Relaxed structures: Hf2SSe3

Biaxial strain was applied to Hf2SSe3 in the (0001) plane. Positive strain is tensile. The atoms and the rest of the lattice relaxed, so that the only stress is the imposed one.

Hf2SSe3 (P3m1), relaxed in r2SCAN+rVV10 (VASP):
{"group": "P3m1", "cell": {"a": 3.718, "c": 12.254}, "sites": [["Hf", "1b", "1/3", "2/3", 0.0084], ["Hf", "1b", "1/3", "2/3", 0.4977], ["S", "1a", 0, 0, 0.1201], ["Se", "1a", 0, 0, 0.6257], ["Se", "1c", "2/3", "1/3", 0.3696], ["Se", "1c", "2/3", "1/3", 0.8786]]}

Hf2SSe3 (P3m1), relaxed in rev-vdW-DF2 (CP2K):
{"group": "P3m1", "cell": {"a": 3.717, "c": 12.23}, "sites": [["Hf", "1b", "1/3", "2/3", 0.01], ["Hf", "1b", "1/3", "2/3", 0.4965], ["S", "1a", 0, 0, 0.123], ["Se", "1a", 0, 0, 0.627], ["Se", "1c", "2/3", "1/3", 0.366], ["Se", "1c", "2/3", "1/3", 0.8775]]}

Hf2SSe3 (P3m1), -2% biaxial strain in the (0001) plane, relaxed in PBE+D3(BJ) (VASP):
{"group": "P3m1", "cell": {"a": 3.612, "c": 12.096}, "sites": [["Hf", "1b", "1/3", "2/3", 0.0083], ["Hf", "1b", "1/3", "2/3", 0.4979], ["S", "1a", 0, 0, 0.1261], ["Se", "1a", 0, 0, 0.6326], ["Se", "1c", "2/3", "1/3", 0.3632], ["Se", "1c", "2/3", "1/3", 0.8719]]}

Hf2SSe3 (P3m1), -2% biaxial strain in the (0001) plane, relaxed in r2SCAN+rVV10 (VASP):
{"group": "P3m1", "cell": {"a": 3.644, "c": 12.368}, "sites": [["Hf", "1b", "1/3", "2/3", 0.0083], ["Hf", "1b", "1/3", "2/3", 0.4976], ["S", "1a", 0, 0, 0.1218], ["Se", "1a", 0, 0, 0.6269], ["Se", "1c", "2/3", "1/3", 0.3682], ["Se", "1c", "2/3", "1/3", 0.8772]]}

Hf2SSe3 (P3m1), -2% biaxial strain in the (0001) plane, relaxed in rev-vdW-DF2 (CP2K):
{"group": "P3m1", "cell": {"a": 3.643, "c": 12.349}, "sites": [["Hf", "1b", "1/3", "2/3", 0.0095], ["Hf", "1b", "1/3", "2/3", 0.4967], ["S", "1a", 0, 0, 0.1243], ["Se", "1a", 0, 0, 0.6284], ["Se", "1c", "2/3", "1/3", 0.365], ["Se", "1c", "2/3", "1/3", 0.876]]}

Hf2SSe3 (P3m1), -1% biaxial strain in the (0001) plane, relaxed in PBE+D3(BJ) (VASP):
{"group": "P3m1", "cell": {"a": 3.649, "c": 12.047}, "sites": [["Hf", "1b", "1/3", "2/3", 0.0084], ["Hf", "1b", "1/3", "2/3", 0.4979], ["S", "1a", 0, 0, 0.1251], ["Se", "1a", 0, 0, 0.6317], ["Se", "1c", "2/3", "1/3", 0.3642], ["Se", "1c", "2/3", "1/3", 0.8727]]}

Hf2SSe3 (P3m1), -1% biaxial strain in the (0001) plane, relaxed in r2SCAN+rVV10 (VASP):
{"group": "P3m1", "cell": {"a": 3.681, "c": 12.312}, "sites": [["Hf", "1b", "1/3", "2/3", 0.0084], ["Hf", "1b", "1/3", "2/3", 0.4976], ["S", "1a", 0, 0, 0.1209], ["Se", "1a", 0, 0, 0.6263], ["Se", "1c", "2/3", "1/3", 0.3689], ["Se", "1c", "2/3", "1/3", 0.8779]]}

Hf2SSe3 (P3m1), -1% biaxial strain in the (0001) plane, relaxed in rev-vdW-DF2 (CP2K):
{"group": "P3m1", "cell": {"a": 3.68, "c": 12.29}, "sites": [["Hf", "1b", "1/3", "2/3", 0.0097], ["Hf", "1b", "1/3", "2/3", 0.4966], ["S", "1a", 0, 0, 0.1236], ["Se", "1a", 0, 0, 0.6277], ["Se", "1c", "2/3", "1/3", 0.3655], ["Se", "1c", "2/3", "1/3", 0.8768]]}

Hf2SSe3 (P3m1), +1% biaxial strain in the (0001) plane, relaxed in PBE+D3(BJ) (VASP):
{"group": "P3m1", "cell": {"a": 3.723, "c": 11.953}, "sites": [["Hf", "1b", "1/3", "2/3", 0.0086], ["Hf", "1b", "1/3", "2/3", 0.498], ["S", "1a", 0, 0, 0.1231], ["Se", "1a", 0, 0, 0.6302], ["Se", "1c", "2/3", "1/3", 0.3658], ["Se", "1c", "2/3", "1/3", 0.8743]]}

Hf2SSe3 (P3m1), +1% biaxial strain in the (0001) plane, relaxed in r2SCAN+rVV10 (VASP):
{"group": "P3m1", "cell": {"a": 3.755, "c": 12.195}, "sites": [["Hf", "1b", "1/3", "2/3", 0.0085], ["Hf", "1b", "1/3", "2/3", 0.4977], ["S", "1a", 0, 0, 0.1192], ["Se", "1a", 0, 0, 0.625], ["Se", "1c", "2/3", "1/3", 0.3703], ["Se", "1c", "2/3", "1/3", 0.8793]]}

Hf2SSe3 (P3m1), +1% biaxial strain in the (0001) plane, relaxed in rev-vdW-DF2 (CP2K):
{"group": "P3m1", "cell": {"a": 3.754, "c": 12.168}, "sites": [["Hf", "1b", "1/3", "2/3", 0.01], ["Hf", "1b", "1/3", "2/3", 0.4965], ["S", "1a", 0, 0, 0.1221], ["Se", "1a", 0, 0, 0.6265], ["Se", "1c", "2/3", "1/3", 0.3667], ["Se", "1c", "2/3", "1/3", 0.8781]]}

Hf2SSe3 (P3m1), +2% biaxial strain in the (0001) plane, relaxed in PBE+D3(BJ) (VASP):
{"group": "P3m1", "cell": {"a": 3.76, "c": 11.902}, "sites": [["Hf", "1b", "1/3", "2/3", 0.0088], ["Hf", "1b", "1/3", "2/3", 0.498], ["S", "1a", 0, 0, 0.1222], ["Se", "1a", 0, 0, 0.6294], ["Se", "1c", "2/3", "1/3", 0.3665], ["Se", "1c", "2/3", "1/3", 0.8752]]}

Hf2SSe3 (P3m1), +2% biaxial strain in the (0001) plane, relaxed in r2SCAN+rVV10 (VASP):
{"group": "P3m1", "cell": {"a": 3.792, "c": 12.133}, "sites": [["Hf", "1b", "1/3", "2/3", 0.0086], ["Hf", "1b", "1/3", "2/3", 0.4977], ["S", "1a", 0, 0, 0.1183], ["Se", "1a", 0, 0, 0.6243], ["Se", "1c", "2/3", "1/3", 0.371], ["Se", "1c", "2/3", "1/3", 0.88]]}

Hf2SSe3 (P3m1), +2% biaxial strain in the (0001) plane, relaxed in rev-vdW-DF2 (CP2K):
{"group": "P3m1", "cell": {"a": 3.791, "c": 12.104}, "sites": [["Hf", "1b", "1/3", "2/3", 0.0101], ["Hf", "1b", "1/3", "2/3", 0.4966], ["S", "1a", 0, 0, 0.1213], ["Se", "1a", 0, 0, 0.6259], ["Se", "1c", "2/3", "1/3", 0.3673], ["Se", "1c", "2/3", "1/3", 0.8788]]}

Hf2SSe3 (P3m1), +2% biaxial strain in the (0001) plane, other dimensions held, relaxed in PBE+D3(BJ) (VASP):
{"group": "P3m1", "cell": {"a": 3.76, "c": 12.003}, "sites": [["Hf", "1b", "1/3", "2/3", 0.0087], ["Hf", "1b", "1/3", "2/3", 0.498], ["S", "1a", 0, 0, 0.1213], ["Se", "1a", 0, 0, 0.6284], ["Se", "1c", "2/3", "1/3", 0.3675], ["Se", "1c", "2/3", "1/3", 0.8761]]}

Hf2SSe3 (P3m1), +2% biaxial strain in the (0001) plane, other dimensions held, relaxed in r2SCAN+rVV10 (VASP):
{"group": "P3m1", "cell": {"a": 3.792, "c": 12.253}, "sites": [["Hf", "1b", "1/3", "2/3", 0.0085], ["Hf", "1b", "1/3", "2/3", 0.4978], ["S", "1a", 0, 0, 0.1173], ["Se", "1a", 0, 0, 0.6233], ["Se", "1c", "2/3", "1/3", 0.3721], ["Se", "1c", "2/3", "1/3", 0.881]]}
